Relaxed structures: Fe3CoPtNi

In Fe3CoPtNi, every Co atom was replaced by Mn or Pd. Each began in the structure of Fe3CoPtNi, and the atoms and the lattice relaxed within its symmetry.

Fe3CoPtNi (P4mm), spin-polarized, unstable to distortion according to a learned potential, relaxed in PBEsol (VASP):
{"group": "P4mm", "cell": {"a": 2.971, "c": 8.056}, "sites": [["Co", "1b", 0.5, 0.5, 0.49], ["Fe", "1a", 0, 0, 0.0276], ["Fe", "1a", 0, 0, 0.331], ["Fe", "1a", 0, 0, 0.6417], ["Ni", "1b", 0.5, 0.5, 0.174], ["Pt", "1b", 0.5, 0.5, 0.8356]]}

Fe3CoPtNi (P4mm), spin-polarized, unstable to distortion according to a learned potential, relaxed in r2SCAN (VASP):
{"group": "P4mm", "cell": {"a": 3.002, "c": 8.202}, "sites": [["Co", "1b", 0.5, 0.5, 0.4911], ["Fe", "1a", 0, 0, 0.0268], ["Fe", "1a", 0, 0, 0.3306], ["Fe", "1a", 0, 0, 0.6443], ["Ni", "1b", 0.5, 0.5, 0.1706], ["Pt", "1b", 0.5, 0.5, 0.8365]]}

Fe3PdPtNi (P4mm), spin-polarized, not the ground state, unstable to distortion according to a learned potential, relaxed in r2SCAN (VASP):
{"group": "P4mm", "cell": {"a": 3.119, "c": 8.148}, "sites": [["Fe", "1a", 0, 0, 0.0209], ["Fe", "1a", 0, 0, 0.3115], ["Fe", "1a", 0, 0, 0.6689], ["Ni", "1b", 0.5, 0.5, 0.1662], ["Pd", "1b", 0.5, 0.5, 0.4916], ["Pt", "1b", 0.5, 0.5, 0.8409]]}

Fe3PdPtNi (P4mm), held on the lattice of Fe3CoPtNi, spin-polarized, relaxed in PBEsol (VASP):
{"group": "P4mm", "cell": {"a": 2.971, "c": 8.054}, "sites": [["Fe", "1a", 0, 0, 0.0251], ["Fe", "1a", 0, 0, 0.3101], ["Fe", "1a", 0, 0, 0.666], ["Ni", "1b", 0.5, 0.5, 0.1669], ["Pd", "1b", 0.5, 0.5, 0.4888], ["Pt", "1b", 0.5, 0.5, 0.8431]]}
